Relaxed structures: HfZrO4

Biaxial strain was applied to HfZrO4 in the (010) plane. Positive strain is tensile. Indices refer to the conventional cell of the ordered crystal (P21/m). On the tetragonal axes of the simpler crystal in which Zr and Hf aren't told apart, (010) is of the type {100}. The atoms and the rest of the lattice relaxed, so that the only stress is the imposed one.

HfZrO4 (P21/m), -0.5% biaxial strain in the (010) plane, relaxed in PBE (VASP):
{"group": "P2_1/m", "cell": {"a": 5.228, "b": 3.621, "c": 7.173, "beta": 90.02}, "sites": [["Hf", "2e", 0.2523, 0.25, 0.876], ["O", "2e", 0.0526, 0.25, 0.1235], ["O", "2e", 0.0548, 0.25, 0.6265], ["O", "2e", 0.4443, 0.75, 0.8778], ["O", "2e", 0.447, 0.75, 0.3721], ["Zr", "2e", 0.2494, 0.25, 0.374]]}

HfZrO4 (P21/m), -1% biaxial strain in the (010) plane, relaxed in PBE (VASP):
{"group": "P2_1/m", "cell": {"a": 5.201, "b": 3.636, "c": 7.137, "beta": 90.02}, "sites": [["Hf", "2e", 0.253, 0.25, 0.876], ["O", "2e", 0.0505, 0.25, 0.1235], ["O", "2e", 0.0526, 0.25, 0.6265], ["O", "2e", 0.4456, 0.75, 0.8779], ["O", "2e", 0.4484, 0.75, 0.3721], ["Zr", "2e", 0.25, 0.25, 0.3741]]}

HfZrO4 (P21/m), -1.5% biaxial strain in the (010) plane, relaxed in PBE (VASP):
{"group": "P2_1/m", "cell": {"a": 5.175, "b": 3.65, "c": 7.101, "beta": 90.02}, "sites": [["Hf", "2e", 0.2537, 0.25, 0.8759], ["O", "2e", 0.0483, 0.25, 0.1235], ["O", "2e", 0.0503, 0.25, 0.6265], ["O", "2e", 0.4468, 0.75, 0.8779], ["O", "2e", 0.4497, 0.75, 0.3721], ["Zr", "2e", 0.2505, 0.25, 0.3741]]}

HfZrO4 (P21/m), -1.5% biaxial strain in the (010) plane, other dimensions held, relaxed in PBE (VASP):
{"group": "P2_1/m", "cell": {"a": 5.175, "b": 3.607, "c": 7.101, "beta": 90.02}, "sites": [["Hf", "2e", 0.2525, 0.25, 0.8759], ["O", "2e", 0.047, 0.25, 0.1235], ["O", "2e", 0.0492, 0.25, 0.6265], ["O", "2e", 0.4489, 0.75, 0.8776], ["O", "2e", 0.4518, 0.75, 0.3723], ["Zr", "2e", 0.2498, 0.25, 0.3741]]}
